Relaxed structures: NiIrCu6

Biaxial strain was applied to NiIrCu6 in the (001) plane. Positive strain is tensile. The atoms and the rest of the lattice relaxed, so that the only stress is the imposed one.

NiIrCu6 (P4/mmm), relaxed in SOGGA (VASP):
{"group": "P4/mmm", "cell": {"a": 5.109, "c": 3.527}, "sites": [["Cu", "2f", 0, 0.5, 0], ["Cu", "4k", 0.2436, 0.2436, 0.5], ["Ir", "1c", 0.5, 0.5, 0], ["Ni", "1a", 0, 0, 0]]}

NiIrCu6 (P4/mmm), -1% biaxial strain in the (001) plane, relaxed in r2SCAN (VASP):
{"group": "P4/mmm", "cell": {"a": 5.108, "c": 3.601}, "sites": [["Cu", "2f", 0, 0.5, 0], ["Cu", "4k", 0.2436, 0.2436, 0.5], ["Ir", "1c", 0.5, 0.5, 0], ["Ni", "1a", 0, 0, 0]]}

NiIrCu6 (P4/mmm), -1% biaxial strain in the (001) plane, relaxed in PBEsol (VASP):
{"group": "P4/mmm", "cell": {"a": 5.075, "c": 3.603}, "sites": [["Cu", "2f", 0, 0.5, 0], ["Cu", "4k", 0.2441, 0.2441, 0.5], ["Ir", "1c", 0.5, 0.5, 0], ["Ni", "1a", 0, 0, 0]]}

NiIrCu6 (P4/mmm), -1% biaxial strain in the (001) plane, relaxed in SOGGA (VASP):
{"group": "P4/mmm", "cell": {"a": 5.058, "c": 3.589}, "sites": [["Cu", "2f", 0, 0.5, 0], ["Cu", "4k", 0.2442, 0.2442, 0.5], ["Ir", "1c", 0.5, 0.5, 0], ["Ni", "1a", 0, 0, 0]]}

NiIrCu6 (P4/mmm), +1% biaxial strain in the (001) plane, relaxed in r2SCAN (VASP):
{"group": "P4/mmm", "cell": {"a": 5.211, "c": 3.471}, "sites": [["Cu", "2f", 0, 0.5, 0], ["Cu", "4k", 0.2423, 0.2423, 0.5], ["Ir", "1c", 0.5, 0.5, 0], ["Ni", "1a", 0, 0, 0]]}

NiIrCu6 (P4/mmm), +1% biaxial strain in the (001) plane, relaxed in PBEsol (VASP):
{"group": "P4/mmm", "cell": {"a": 5.177, "c": 3.477}, "sites": [["Cu", "2f", 0, 0.5, 0], ["Cu", "4k", 0.2428, 0.2428, 0.5], ["Ir", "1c", 0.5, 0.5, 0], ["Ni", "1a", 0, 0, 0]]}

NiIrCu6 (P4/mmm), +1% biaxial strain in the (001) plane, relaxed in SOGGA (VASP):
{"group": "P4/mmm", "cell": {"a": 5.16, "c": 3.464}, "sites": [["Cu", "2f", 0, 0.5, 0], ["Cu", "4k", 0.2429, 0.2429, 0.5], ["Ir", "1c", 0.5, 0.5, 0], ["Ni", "1a", 0, 0, 0]]}

NiIrCu6 (P4/mmm), +2% biaxial strain in the (001) plane, relaxed in r2SCAN (VASP):
{"group": "P4/mmm", "cell": {"a": 5.263, "c": 3.404}, "sites": [["Cu", "2f", 0, 0.5, 0], ["Cu", "4k", 0.2417, 0.2417, 0.5], ["Ir", "1c", 0.5, 0.5, 0], ["Ni", "1a", 0, 0, 0]]}

NiIrCu6 (P4/mmm), +2% biaxial strain in the (001) plane, relaxed in PBEsol (VASP):
{"group": "P4/mmm", "cell": {"a": 5.229, "c": 3.412}, "sites": [["Cu", "2f", 0, 0.5, 0], ["Cu", "4k", 0.2422, 0.2422, 0.5], ["Ir", "1c", 0.5, 0.5, 0], ["Ni", "1a", 0, 0, 0]]}

NiIrCu6 (P4/mmm), +2% biaxial strain in the (001) plane, relaxed in SOGGA (VASP):
{"group": "P4/mmm", "cell": {"a": 5.211, "c": 3.399}, "sites": [["Cu", "2f", 0, 0.5, 0], ["Cu", "4k", 0.2423, 0.2423, 0.5], ["Ir", "1c", 0.5, 0.5, 0], ["Ni", "1a", 0, 0, 0]]}

NiIrCu6 (P4/mmm), +2% biaxial strain in the (001) plane, other dimensions held, relaxed in r2SCAN (VASP):
{"group": "P4/mmm", "cell": {"a": 5.263, "c": 3.535}, "sites": [["Cu", "2f", 0, 0.5, 0], ["Cu", "4k", 0.2432, 0.2432, 0.5], ["Ir", "1c", 0.5, 0.5, 0], ["Ni", "1a", 0, 0, 0]]}

NiIrCu6 (P4/mmm), +2% biaxial strain in the (001) plane, other dimensions held, relaxed in PBEsol (VASP):
{"group": "P4/mmm", "cell": {"a": 5.229, "c": 3.541}, "sites": [["Cu", "2f", 0, 0.5, 0], ["Cu", "4k", 0.2437, 0.2437, 0.5], ["Ir", "1c", 0.5, 0.5, 0], ["Ni", "1a", 0, 0, 0]]}

NiIrCu6 (P4/mmm), +2% biaxial strain in the (001) plane, other dimensions held, relaxed in SOGGA (VASP):
{"group": "P4/mmm", "cell": {"a": 5.211, "c": 3.528}, "sites": [["Cu", "2f", 0, 0.5, 0], ["Cu", "4k", 0.2438, 0.2438, 0.5], ["Ir", "1c", 0.5, 0.5, 0], ["Ni", "1a", 0, 0, 0]]}
